Magnetic moments of Rb2CoSe2O6 (C2/m)

The starting structure is that of Rb2CdSe2O6 (R-3m), with Cd replaced by Co.

Method
VASP relaxed the atoms and the lattice in PBE+U, with PBE PAW potentials (O, Co, Se, Rb_sv), a 520 eV cutoff, Gaussian smearing of 0.05 eV, U = 3.32 eV on Co d and 4×3×3 k-points along the computed cell's own vectors. r2SCAN was run once at that geometry, with no U, from the same starting spins. The spins are collinear and spin–orbit coupling is left out, so no moment has an orbital part. An atom's moment is the part within a sphere round it, so the atoms' moments needn't add up to the cell's. In a test, such moments on V to Ni lay typically 0.2 to 0.4 μB from measured ordered moments. In a test, a search of spin orders like the one below ended with antiparallel spins for three in four known antiferromagnets, and with parallel ones for seven in eight ferromagnets.

Computing times, on virtual CPUs of a shared Intel Xeon server
Method | k-points | Work | Runs | Total CPU time
PBE+U (VASP) | 4×3×3 | 1 cell of 22 atoms, relaxed | 8 | 2.7 h
r2SCAN (VASP) | 4×3×3 | 1 cell of 22 atoms, fixed geometry | 1 | 49 min
A total includes any relaxation, mostly from another method's geometry, and further runs for band edges, spin states, other properties or references, whose cells and meshes can differ.

The relaxed crystal lies within 0.1 Å of the higher symmetry R-3m. In a test of crystals so near a higher symmetry, about one in twenty had stopped over 1 meV per atom short of its minimum. The PBE+U formation energy is against the pure elements, each relaxed by the same method but with no U on Co. It includes the fitted corrections of Wang et al. (2021) that the Materials Project uses: −0.687 eV for each O and −1.638 eV for each Co. In a test on known compounds, such values lay typically 0.05 eV per atom from measured enthalpies, and over 0.18 in one case of ten. It doesn't show whether the crystal is stable against other compounds.

Structure
The crystal is monoclinic (C2/m). Its 22-atom cell in JSON:
{"lattice_angstrom": [[5.6244, 0.0, 0.0], [0.0, 3.2519, -6.601], [0.0, 6.5707, 6.6341]], "species": ["O", "O", "O", "O", "O", "O", "O", "O", "O", "O", "O", "O", "Co", "Co", "Se", "Se", "Se", "Se", "Rb", "Rb", "Rb", "Rb"], "fractional": [[0.7422, 0.222, 0.0147], [0.5, 0.4666, 0.2531], [0.2578, 0.222, 0.0147], [0.2578, 0.778, 0.9853], [0.7422, 0.778, 0.9853], [0.5, 0.5334, 0.7469], [0.2422, 0.722, 0.5147], [0.0, 0.9666, 0.7531], [0.7578, 0.722, 0.5147], [0.7578, 0.278, 0.4853], [0.2422, 0.278, 0.4853], [0.0, 0.0334, 0.2469], [0.0, 0.0, 0.0], [0.5, 0.5, 0.5], [0.5, 0.2314, 0.1326], [0.5, 0.7686, 0.8674], [0.0, 0.7314, 0.6326], [0.0, 0.2686, 0.3674], [0.0, 0.3933, 0.8044], [0.0, 0.6067, 0.1956], [0.5, 0.8933, 0.3044], [0.5, 0.1067, 0.6956]]}

Spin moments in μB, in the same order of atoms:
PBE+U: 0.03 −0.02 0.03 0.03 0.03 −0.02 −0.03 0.02 −0.03 −0.03 −0.03 0.02 2.74 −2.74 0.00 0.00 0.00 0.00 0.00 0.00 0.00 0.00
r2SCAN: 0.04 −0.02 0.04 0.04 0.04 −0.02 −0.04 0.02 −0.04 −0.04 −0.04 0.02 2.71 −2.71 0.00 0.00 0.00 0.00 0.00 0.00 0.00 0.00

Results
Net spin moment of the 22-atom cell: PBE+U gives 0.00 μB, r2SCAN gives 0.00 μB
Formation energy: PBE+U gives −1.603 eV/atom
Volume: PBE+U gives 16.60 Å³ per atom

In PBE+U the state given has antiparallel spins that cancel, and a gap at the computed k-points. Its spins started with sizes of 4 μB on Co. The cell was doubled to hold this order. The crystal was first relaxed from a start with parallel spins, and two other patterns of signs were then tried at that geometry. The lower lay 7 meV per atom of Co below the first state, so it was relaxed in its turn and is the one given. The first had parallel spins, with a net moment of 6.00 μB for this cell. So small a difference leaves the true order open. The relaxation kept the symmetry of the atoms and their starting spins. Any distortions of under 0.02 Å were then averaged out. The crystal started in the space group R-3m and ended in C2/m. That change may belong to this one state at 0 K, and need not be seen in a sample.